Relaxed structures: Ti5In

Films of Ti5In with (10-10) faces were cut to different thicknesses. Each has the bulk's composition, and bare surfaces. Indices refer to the conventional cell of the ordered crystal (P-62m). On the hexagonal axes of the simpler crystal in which Ti and In aren't told apart, (10-10) is of the type {11-20}. The in-plane lattice was held at the bulk's, and all atoms relaxed.

The (10-10) surface of Ti5In (P-62m), 4.4 Å film, relaxed in r2SCAN:
6
Lattice="5.0994 0 0 0 4.7574 0 0 0 15.9116" pbc="T T F"
Ti 5.009 0 6.635
Ti 1.732 2.379 6.652
In 2.514 0 7.956
Ti 4.402 2.379 7.956
Ti 5.009 0 9.277
Ti 1.732 2.379 9.26

The (10-10) surface of Ti5In (P-62m), 4.4 Å film, relaxed in PBEsol:
6
Lattice="5.0432 0 0 0 4.7188 0 0 0 15.9116" pbc="T T F"
Ti 4.968 0 6.644
Ti 1.706 2.359 6.661
In 2.494 0 7.956
Ti 4.331 2.359 7.956
Ti 4.968 0 9.267
Ti 1.706 2.359 9.251

The (10-10) surface of Ti5In (P-62m), 8.7 Å film, relaxed in r2SCAN:
12
Lattice="5.0994 0 0 0 4.7574 0 0 0 20.2791" pbc="T T F"
Ti 5.063 0 6.648
Ti 1.692 2.379 6.623
In 2.56 0 7.853
Ti 4.253 2.379 8.037
Ti 1.731 2.379 9.348
Ti 0 0 9.418
Ti 2.55 0 10.861
Ti 4.281 2.379 10.931
Ti 1.703 2.379 12.242
In 0.01 0 12.426
Ti 2.513 0 13.631
Ti 4.242 2.379 13.657

The (10-10) surface of Ti5In (P-62m), 8.7 Å film, relaxed in PBEsol:
12
Lattice="5.0432 0 0 0 4.7188 0 0 0 20.2791" pbc="T T F"
Ti 5.028 0 6.688
Ti 1.631 2.359 6.684
In 2.541 0 7.879
Ti 4.207 2.359 8.056
Ti 0.006 0 9.423
Ti 1.716 2.359 9.375
Ti 2.528 0 10.856
Ti 4.237 2.359 10.904
Ti 1.686 2.359 12.223
In 0.02 0 12.4
Ti 2.506 0 13.591
Ti 4.153 2.359 13.595

The (10-10) surface of Ti5In (P-62m), 13.1 Å film, relaxed in r2SCAN:
18
Lattice="5.0994 0 0 0 4.7574 0 0 0 24.6465" pbc="T T F"
Ti 5.049 0 6.623
Ti 1.691 2.379 6.58
In 2.541 0 7.828
Ti 4.223 2.379 8.037
Ti 1.669 2.379 9.298
Ti 5.091 0 9.391
Ti 2.577 0 10.838
Ti 4.337 2.379 10.861
In 0.031 0 12.323
Ti 1.706 2.379 12.323
Ti 2.577 0 13.808
Ti 4.337 2.379 13.786
Ti 5.091 0 15.256
Ti 1.669 2.379 15.348
Ti 4.223 2.379 16.61
In 2.541 0 16.818
Ti 5.049 0 18.023
Ti 1.691 2.379 18.066

The (10-10) surface of Ti5In (P-62m), 13.1 Å film, relaxed in PBEsol:
18
Lattice="5.0432 0 0 0 4.7188 0 0 0 24.6465" pbc="T T F"
Ti 5.01 0 6.69
Ti 1.621 2.359 6.664
In 2.522 0 7.879
Ti 4.18 2.359 8.075
Ti 1.66 2.359 9.348
Ti 5.041 0 9.425
Ti 2.554 0 10.859
Ti 4.282 2.359 10.871
In 0.037 0 12.323
Ti 1.7 2.359 12.323
Ti 2.554 0 13.788
Ti 4.282 2.359 13.776
Ti 5.041 0 15.222
Ti 1.66 2.359 15.299
Ti 4.18 2.359 16.571
In 2.522 0 16.768
Ti 5.01 0 17.957
Ti 1.621 2.359 17.983

The (10-10) surface of Ti5In (P-62m), 17.5 Å film, relaxed in r2SCAN:
24
Lattice="5.0994 0 0 0 4.7574 0 0 0 29.014" pbc="T T F"
Ti 5.035 0 6.589
Ti 1.682 2.379 6.553
In 2.529 0 7.8
Ti 4.214 2.379 8.008
Ti 1.661 2.379 9.27
Ti 5.08 0 9.351
Ti 2.566 0 10.813
Ti 4.343 2.379 10.825
In 0.023 0 12.294
Ti 1.696 2.379 12.35
Ti 2.579 0 13.784
Ti 4.287 2.379 13.75
Ti 0.03 0 15.23
Ti 1.738 2.379 15.264
In 2.573 0 16.72
Ti 4.245 2.379 16.664
Ti 0.016 0 18.201
Ti 1.794 2.379 18.189
Ti 2.531 0 19.663
Ti 4.211 2.379 19.744
Ti 1.665 2.379 21.006
In 5.079 0 21.214
Ti 2.485 0 22.425
Ti 4.232 2.379 22.461

The (10-10) surface of Ti5In (P-62m), 17.5 Å film, relaxed in PBEsol:
24
Lattice="5.0432 0 0 0 4.7188 0 0 0 29.014" pbc="T T F"
Ti 4.997 0 6.681
Ti 1.611 2.359 6.662
In 2.509 0 7.874
Ti 4.17 2.359 8.071
Ti 1.654 2.359 9.346
Ti 5.029 0 9.415
Ti 2.54 0 10.856
Ti 4.272 2.359 10.865
In 0.028 0 12.321
Ti 1.693 2.359 12.36
Ti 2.556 0 13.786
Ti 4.243 2.359 13.77
Ti 0.034 0 15.228
Ti 1.722 2.359 15.244
In 2.55 0 16.693
Ti 4.215 2.359 16.654
Ti 1.751 2.359 18.149
Ti 0.019 0 18.158
Ti 2.507 0 19.599
Ti 4.176 2.359 19.668
Ti 1.648 2.359 20.943
In 5.031 0 21.14
Ti 2.475 0 22.333
Ti 4.133 2.359 22.352
